Relaxed structures: LiNi2IO6

In LiNi2IO6, every Ni atom was replaced by Al, Cr or Co. Each began in the structure of LiNi2IO6, and the atoms and the lattice relaxed within its symmetry.

LiAl2IO6 (R3), relaxed in PBEsol (VASP):
{"group": "R3", "cell": {"a": 5.142, "c": 13.16}, "sites": [["Al", "3a", 0, 0, 0.2725], ["Al", "3a", 0, 0, 0.7872], ["I", "3a", 0, 0, 0.4857], ["Li", "3a", 0, 0, 0.9946], ["O", "9b", 0.0098, 0.4061, 0.5396], ["O", "9b", 0.0253, 0.6089, 0.0477]]}

LiAl2IO6 (R3), relaxed in r2SCAN (VASP):
{"group": "R3", "cell": {"a": 5.146, "c": 13.129}, "sites": [["Al", "3a", 0, 0, 0.2112], ["Al", "3a", 0, 0, 0.7289], ["I", "3a", 0, 0, 0.5155], ["Li", "3a", 0, 0, 0.0081], ["O", "9b", 0.0754, 0.3428, 0.7935], ["O", "9b", 0.0863, 0.7263, 0.2845]]}

LiCr2IO6 (R3), spin-polarized, relaxed in r2SCAN (VASP):
{"group": "R3", "cell": {"a": 5.282, "c": 13.445}, "sites": [["Cr", "3a", 0, 0, 0.275], ["Cr", "3a", 0, 0, 0.7868], ["I", "3a", 0, 0, 0.4832], ["Li", "3a", 0, 0, 0.9937], ["O", "9b", 0.0122, 0.3974, 0.5382], ["O", "9b", 0.0375, 0.6288, 0.0496]]}

LiCo2IO6 (R3), relaxed in r2SCAN (VASP):
{"group": "R3", "cell": {"a": 5.148, "c": 12.822}, "sites": [["Co", "3a", 0, 0, 0.2164], ["Co", "3a", 0, 0, 0.7231], ["I", "3a", 0, 0, 0.5097], ["Li", "3a", 0, 0, 0.0061], ["O", "9b", 0.0692, 0.3484, 0.7951], ["O", "9b", 0.0768, 0.7094, 0.2857]]}

LiAl2IO6 (R3), held on the lattice of LiNi2IO6, relaxed in HSE06 (VASP):
{"group": "R3", "cell": {"a": 5.097, "c": 14.02}, "sites": [["Al", "3a", 0, 0, 0.2056], ["Al", "3a", 0, 0, 0.7338], ["I", "3a", 0, 0, 0.5245], ["Li", "3a", 0, 0, 0.0165], ["O", "9b", 0.0749, 0.3434, 0.7919], ["O", "9b", 0.0863, 0.7314, 0.2806]]}

LiAl2IO6 (R3), held on the lattice of LiNi2IO6, relaxed in PBEsol (VASP):
{"group": "R3", "cell": {"a": 5.074, "c": 13.835}, "sites": [["Al", "3a", 0, 0, 0.2736], ["Al", "3a", 0, 0, 0.7891], ["I", "3a", 0, 0, 0.4812], ["Li", "3a", 0, 0, 0.9895], ["O", "9b", 0.0099, 0.4057, 0.5407], ["O", "9b", 0.0209, 0.6076, 0.0489]]}

LiAl2IO6 (R3), held on the lattice of LiNi2IO6, relaxed in r2SCAN (VASP):
{"group": "R3", "cell": {"a": 5.084, "c": 13.907}, "sites": [["Al", "3a", 0, 0, 0.2083], ["Al", "3a", 0, 0, 0.7295], ["I", "3a", 0, 0, 0.5213], ["Li", "3a", 0, 0, 0.0143], ["O", "9b", 0.0761, 0.3431, 0.7922], ["O", "9b", 0.0836, 0.7291, 0.2826]]}
